Relaxed structures: In3Ga2AlN6

A uniaxial stress strained In3Ga2AlN6 along [001]. Positive strain is tensile. Indices refer to the conventional cell of the ordered crystal (Cm). The atoms and the rest of the lattice relaxed, so that the only stress is the imposed one.

In3Ga2AlN6 (Cm), -1% uniaxial strain along [001], relaxed in PBE (VASP):
{"group": "Cm", "cell": {"a": 12.477, "b": 3.378, "c": 7.993, "beta": 104.82}, "sites": [["Al", "2a", 0.4472, 0, 0.8992], ["Ga", "2a", 0.1106, 0, 0.2094], ["Ga", "2a", 0.2202, 0.5, 0.9475], ["In", "2a", 0.0544, 0, 0.6193], ["In", "2a", 0.2761, 0.5, 0.5621], ["In", "2a", 0.3891, 0, 0.2654], ["N", "2a", 0.0229, 0.5, 0.1382], ["N", "2a", 0.0686, 0.5, 0.7893], ["N", "2a", 0.1728, 0, 0.464], ["N", "2a", 0.2283, 0, 0.0816], ["N", "2a", 0.3576, 0.5, 0.8454], ["N", "2a", 0.4023, 0.5, 0.4285]]}

In3Ga2AlN6 (Cm), -0.5% uniaxial strain along [001], relaxed in PBE (VASP):
{"group": "Cm", "cell": {"a": 12.458, "b": 3.374, "c": 8.034, "beta": 104.91}, "sites": [["Al", "2a", 0.4471, 0, 0.8993], ["Ga", "2a", 0.1107, 0, 0.2094], ["Ga", "2a", 0.2203, 0.5, 0.9477], ["In", "2a", 0.0546, 0, 0.6195], ["In", "2a", 0.2762, 0.5, 0.5621], ["In", "2a", 0.3894, 0, 0.2657], ["N", "2a", 0.0227, 0.5, 0.1377], ["N", "2a", 0.0685, 0.5, 0.7895], ["N", "2a", 0.1725, 0, 0.4636], ["N", "2a", 0.2284, 0, 0.0819], ["N", "2a", 0.3573, 0.5, 0.8449], ["N", "2a", 0.4024, 0.5, 0.4287]]}

In3Ga2AlN6 (Cm), +0.5% uniaxial strain along [001], relaxed in PBE (VASP):
{"group": "Cm", "cell": {"a": 12.422, "b": 3.366, "c": 8.114, "beta": 105.11}, "sites": [["Al", "2a", 0.4469, 0, 0.8993], ["Ga", "2a", 0.111, 0, 0.2094], ["Ga", "2a", 0.2204, 0.5, 0.948], ["In", "2a", 0.055, 0, 0.62], ["In", "2a", 0.2765, 0.5, 0.5621], ["In", "2a", 0.39, 0, 0.2665], ["N", "2a", 0.0223, 0.5, 0.1368], ["N", "2a", 0.0683, 0.5, 0.7897], ["N", "2a", 0.1719, 0, 0.4629], ["N", "2a", 0.2287, 0, 0.0824], ["N", "2a", 0.3566, 0.5, 0.8439], ["N", "2a", 0.4025, 0.5, 0.429]]}

In3Ga2AlN6 (Cm), +1% uniaxial strain along [001], relaxed in PBE (VASP):
{"group": "Cm", "cell": {"a": 12.405, "b": 3.362, "c": 8.155, "beta": 105.21}, "sites": [["Al", "2a", 0.4468, 0, 0.8993], ["Ga", "2a", 0.1111, 0, 0.2094], ["Ga", "2a", 0.2204, 0.5, 0.9482], ["In", "2a", 0.0551, 0, 0.6202], ["In", "2a", 0.2766, 0.5, 0.5621], ["In", "2a", 0.3902, 0, 0.2668], ["N", "2a", 0.0221, 0.5, 0.1363], ["N", "2a", 0.0682, 0.5, 0.7898], ["N", "2a", 0.1716, 0, 0.4625], ["N", "2a", 0.2288, 0, 0.0827], ["N", "2a", 0.3563, 0.5, 0.8435], ["N", "2a", 0.4026, 0.5, 0.4291]]}

In3Ga2AlN6 (Cm), +1% uniaxial strain along [001], other dimensions held, relaxed in PBE (VASP):
{"group": "Cm", "cell": {"a": 12.445, "b": 3.37, "c": 8.155, "beta": 105.18}, "sites": [["Al", "2a", 0.4469, 0, 0.8993], ["Ga", "2a", 0.111, 0, 0.2095], ["Ga", "2a", 0.2204, 0.5, 0.9481], ["In", "2a", 0.055, 0, 0.6201], ["In", "2a", 0.2766, 0.5, 0.5618], ["In", "2a", 0.3901, 0, 0.2667], ["N", "2a", 0.0221, 0.5, 0.1365], ["N", "2a", 0.0683, 0.5, 0.7898], ["N", "2a", 0.1718, 0, 0.4628], ["N", "2a", 0.2288, 0, 0.0827], ["N", "2a", 0.3565, 0.5, 0.8436], ["N", "2a", 0.4026, 0.5, 0.4291]]}
